Relaxed structures: Pb6S4SeTe

In Pb6S4SeTe, one S atom in 12 (site 4 of 4) was replaced by P or Br. All runs used one cell of 36 atoms, in which the atoms and the lattice relaxed.

P substituting for S (site 4 of 4) in Pb6S4SeTe (Cm), 1 in 12, relaxed in r2SCAN+rVV10:
36
Lattice="-7.3886 -6.2696 -0.1035 7.3886 -6.2696 0.1035 0.2443 6.2696 10.786" pbc="T T T"
Pb 2.043 -8.359 0.138
Pb -5.366 -6.273 0.07
Pb 2.023 -4.177 0.174
S -4.001 -4.173 1.678
S 3.388 -6.276 1.782
S 3.365 -2.09 1.793
S -0.7 -10.443 2.017
S -0.7 -6.275 2.017
S -0.694 -2.09 2.043
Pb -2.995 -6.268 3.395
Pb -3.021 -2.09 3.402
Pb 0.581 -8.359 3.458
Pb 4.393 -4.181 3.499
Pb 0.607 -4.117 3.55
Pb 0.607 -0.063 3.55
Se -1.666 -4.171 5.28
Se 5.765 -2.09 5.337
Se -1.666 -0.009 5.28
S -5.539 -4.167 5.518
P 1.945 -2.09 5.466
S 1.85 -6.283 5.622
Pb -0.284 -2.09 6.908
Pb -0.464 -6.274 6.989
Pb 3.127 -4.126 7.027
Pb -4.194 -2.09 7.027
Pb 3.127 -0.053 7.027
Pb -0.464 2.095 6.989
Te 0.846 -4.175 9.057
Te 0.846 -0.005 9.057
Te 0.87 4.18 9.071
S -3.007 -4.153 9.249
S -3.007 -0.027 9.249
S 4.397 -2.09 9.3
Pb -1.652 -2.09 10.686
Pb -1.677 2.071 10.669
Pb 5.712 0.019 10.772

P substituting for S (site 4 of 4) in Pb6S4SeTe (Cm), 1 in 12, relaxed in rVV10:
36
Lattice="-7.507 -6.3626 -0.1095 7.507 -6.3626 0.1095 0.2546 6.3626 10.9466" pbc="T T T"
Pb 2.081 -8.483 0.14
Pb -5.441 -6.367 0.07
Pb 2.066 -4.237 0.18
S -4.104 -4.234 1.714
S 3.403 -6.37 1.823
S 3.399 -2.121 1.835
S -0.689 -10.607 2.025
S -0.689 -6.36 2.025
S -0.694 -2.121 2.04
Pb -3.037 -6.355 3.44
Pb -3.06 -2.121 3.445
Pb 0.599 -8.483 3.532
Pb 4.47 -4.249 3.55
Pb 0.606 -4.195 3.604
Pb 0.606 -0.047 3.604
Se -1.731 -4.226 5.383
Se 5.819 -2.121 5.431
Se -1.731 -0.016 5.383
P 2.045 -2.121 5.531
S -5.594 -4.223 5.563
S 1.913 -6.381 5.673
Pb -0.233 -2.121 6.991
Pb -0.437 -6.371 7.076
Pb -0.437 2.129 7.076
Pb 3.196 -4.193 7.175
Pb -4.242 -2.121 7.156
Pb 3.196 -0.049 7.175
Te 0.818 -4.242 9.215
Te 0.818 0 9.215
Te 0.85 4.242 9.224
S -3.045 -4.213 9.353
S 4.476 -2.121 9.406
S -3.045 -0.029 9.353
Pb -1.677 -2.121 10.843
Pb -1.701 2.105 10.84
Pb 5.806 0.015 10.949

Br substituting for S (site 4 of 4) in Pb6S4SeTe (Cm), 1 in 12, relaxed in r2SCAN+rVV10:
36
Lattice="-7.4681 -6.3512 -0.0242 7.4681 -6.3512 0.0242 0.1328 6.3512 10.6726" pbc="T T T"
Pb 2.073 -8.468 0.147
Pb -5.441 -6.336 0.137
Pb 2.027 -4.25 0.162
S 3.459 -6.349 1.699
S -4.009 -4.236 1.674
S 3.449 -2.117 1.653
S -0.773 -10.544 1.967
S -0.773 -6.393 1.967
S -0.821 -2.117 1.996
Pb 0.57 -8.468 3.448
Pb -3.091 -6.365 3.406
Pb 0.511 -4.301 3.352
Pb 4.377 -4.22 3.43
Pb -3.11 -2.117 3.449
Pb 0.511 0.067 3.352
Se -1.646 -4.232 5.159
Se 5.821 -2.117 5.18
Se -1.646 -0.002 5.159
Br 1.878 -2.117 5.409
S 1.826 -6.348 5.54
S -5.642 -4.237 5.516
Pb -0.492 -6.359 6.916
Pb -0.492 2.125 6.916
Pb -4.371 -2.117 7.026
Pb -0.846 -2.117 7.06
Pb 3.269 -4.464 7.183
Pb 3.269 0.23 7.183
Te 0.822 -4.199 8.892
Te 0.822 -0.035 8.892
Te 0.768 4.234 8.996
S -3.189 -4.232 9.107
S -3.189 -0.002 9.107
S 4.323 -2.117 9.177
Pb -1.768 -2.117 10.613
Pb 5.69 -0.048 10.629
Pb -1.778 2.165 10.605

Br substituting for S (site 4 of 4) in Pb6S4SeTe (Cm), 1 in 12, relaxed in rVV10:
36
Lattice="-7.55 -6.4456 -0.0646 7.55 -6.4456 0.0646 0.1915 6.4456 10.8508" pbc="T T T"
Pb -1.904 -8.594 0.047
Pb 2.111 -8.594 0.145
Pb -5.449 -6.445 0.086
Pb 2.101 -4.298 0.15
S 3.445 -6.443 1.749
S -4.105 -4.3 1.684
S 3.415 -2.149 1.756
S -0.761 -10.716 1.971
S -0.761 -6.472 1.971
S -0.738 -2.149 1.969
Pb 0.528 -4.376 3.444
Pb -3.092 -2.149 3.432
Pb 0.528 0.079 3.444
Pb -3.124 -6.434 3.471
Pb 4.426 -4.308 3.535
Pb 0.601 -8.594 3.556
Se -1.716 -4.296 5.271
Se 5.819 -2.149 5.326
Se -1.716 -0.002 5.271
S -5.627 -4.306 5.497
Br 1.903 -2.149 5.527
S 1.923 -6.436 5.561
Pb -0.435 -6.447 6.996
Pb -0.435 2.15 6.996
Pb -4.411 -2.149 7.063
Pb -0.765 -2.149 7.189
Pb 3.377 -4.487 7.383
Pb 3.377 0.19 7.383
Te 0.802 -4.284 9.085
Te 0.802 -0.013 9.085
Te 0.794 4.297 9.135
S -3.103 -4.295 9.192
S -3.103 -0.002 9.192
S 4.44 -2.149 9.273
Pb 5.828 -0.024 10.847
Pb -1.722 2.173 10.783
